Relaxed structures: InB4As5

In InB4As5, every In atom was replaced by Al or Ga. Each began in the structure of InB4As5, and the atoms and the lattice relaxed within its symmetry.

InB4As5 (R3m), unstable to distortion according to a learned potential, relaxed in rev-vdW-DF2 (VASP):
{"group": "R3m", "cell": {"a": 3.348, "c": 50.976}, "sites": [["As", "3a", 0, 0, 0.0588], ["As", "3a", 0, 0, 0.2233], ["As", "3a", 0, 0, 0.447], ["As", "3a", 0, 0, 0.6703], ["As", "3a", 0, 0, 0.8352], ["B", "3a", 0, 0, 0.0181], ["B", "3a", 0, 0, 0.1826], ["B", "3a", 0, 0, 0.4062], ["B", "3a", 0, 0, 0.7942], ["In", "3a", 0, 0, 0.6143]]}

AlB4As5 (R3m), relaxed in rev-vdW-DF2 (VASP):
{"group": "R3m", "cell": {"a": 3.504, "c": 43.912}, "sites": [["Al", "3a", 0, 0, 0.6008], ["As", "3a", 0, 0, 0.0536], ["As", "3a", 0, 0, 0.2417], ["As", "3a", 0, 0, 0.4497], ["As", "3a", 0, 0, 0.6573], ["As", "3a", 0, 0, 0.8458], ["B", "3a", 0, 0, 0.0062], ["B", "3a", 0, 0, 0.1943], ["B", "3a", 0, 0, 0.4022], ["B", "3a", 0, 0, 0.7983]]}
